Relaxed structures: MgTe

Films of MgTe with (10-10) faces were cut to different thicknesses. Each has the bulk's composition, and bare surfaces. The in-plane lattice was held at the bulk's, and all atoms relaxed.

The (10-10) surface of MgTe (P63mc), 3.9 Å film, relaxed in PBEsol (VASP):
8
Lattice="4.559 0 0 0 14.8456 0 0 0 15.6321" pbc="T T F"
Te 0 1.31 6.469
Te 2.279 12.008 6.562
Mg 2.279 14.713 6.804
Mg 0 10.939 7.588
Mg 0 3.517 8.044
Mg 2.279 7.29 8.828
Te 2.279 4.585 9.07
Te 0 8.732 9.163

The (10-10) surface of MgTe (P63mc), 7.9 Å film, relaxed in PBEsol (VASP):
16
Lattice="4.559 0 0 0 14.8456 0 0 0 19.5804" pbc="T T F"
Te 0 0.912 6.17
Mg 0 3.377 7.226
Mg 2.279 0.298 7.561
Te 2.279 4.854 7.603
Te 2.279 12.393 8.211
Te 0 8.428 9.251
Mg 0 11.171 9.31
Mg 2.279 6.816 9.652
Mg 0 14.239 9.929
Te 2.279 1.005 10.33
Mg 2.279 3.748 10.27
Te 0 4.971 11.37
Mg 0 7.721 12.019
Te 0 12.277 11.978
Mg 2.279 10.799 12.355
Te 2.279 8.335 13.41

The (10-10) surface of MgTe (P63mc), 11.8 Å film, relaxed in PBEsol (VASP):
24
Lattice="4.559 0 0 0 14.8456 0 0 0 23.5286" pbc="T T F"
Te 0 0.799 6.169
Mg 0 3.122 7.399
Mg 2.279 14.696 7.467
Te 2.279 11.947 7.606
Te 2.279 4.673 7.828
Mg 2.279 7.253 8.718
Mg 0 11.506 9.013
Te 0 8.584 9.342
Te 2.279 1.018 10.178
Mg 2.279 3.778 10.553
Mg 0 0.188 11.544
Te 0 4.809 11.765
Te 0 12.232 11.764
Mg 0 7.61 11.984
Mg 2.279 11.2 12.975
Te 2.279 8.441 13.35
Te 0 1.162 14.186
Mg 0 4.083 14.515
Mg 2.279 14.676 14.811
Te 2.279 12.096 15.701
Te 2.279 4.524 15.922
Mg 2.279 7.273 16.061
Mg 0 10.545 16.129
Te 0 8.222 17.359
